Zr5Ti3Au2Ag2 (Imm2)

Zr5Ti3Au2Ag2 was modelled from Zr4AuAg (P4/mmm) by replacing 37.5% of the Zr by Ti in an ordered pattern.

We optimised the atoms and lattice with plane-wave r2SCAN in VASP, keeping the symmetry. For comparison we relaxed it with PBEsol (Quantum ESPRESSO) and the machine-learned potential PET-OMat-S.

Computing times, on virtual CPUs of a shared Intel Xeon server
Method | k-points | One run
r2SCAN (VASP) | 6×6×6 | not given
PBEsol (Quantum ESPRESSO) | 6×6×6 | 7.8 min on 16 CPUs
PET-OMat-S | n/a | under 1 s on 1 CPU
One run is the wall time to compute the 12-atom cell from scratch, at fixed geometry with those k-points, plus any analysis of its bands, orbitals and charges, which differs between methods.

The density of states is a broadened average over interpolated bands, and can be 20% or more from the value at the Fermi level itself.

The crystal is orthorhombic (Imm2). Its primitive cell in fractional coordinates:
a, b, c = 4.478, 4.478, 12.213 Å; α, β, γ = 100.56°, 100.56°, 90°
Ti 0.1659 0.1659 0.3318
Ti 0.0871 0.5871 0.1743
Ti 0.4172 0.9172 0.8343
Zr 0.6689 0.6689 0.3379
Zr 0.3307 0.3307 0.6614
Zr 0.8318 0.8318 0.6636
Zr 0.5823 0.0823 0.1646
Zr 0.9219 0.4219 0.8438
Ag 0.0025 0.0025 0.005
Ag 0.5023 0.5023 0.0046
Au 0.2448 0.7448 0.4896
Au 0.7445 0.2445 0.489

At 0 K, PET-OMat-S finds no imaginary vibration in a supercell of 48 atoms. Its r2SCAN energy of mixing from Zr4AuAg and Ti4AuAg in the P4/mmm structure is +28 meV/atom.

Property | Method and value
Formation energy (eV/atom) | r2SCAN gives −0.236, PBEsol gives −0.233, PET-OMat-S gives −0.233
Volume per atom (Å³) | r2SCAN gives 19.71, PBEsol gives 19.09, PET-OMat-S gives 19.92
Bulk modulus (GPa) | PET-OMat-S gives 106
Density of states within 0.4 eV of E_F (states/eV per atom) | r2SCAN gives 0.71, PBEsol gives 0.81

It has no band gap in r2SCAN, and the states at the Fermi level are mainly Ti d and Zr d. The force field EAM has no result, as it relaxes the crystal to another structure.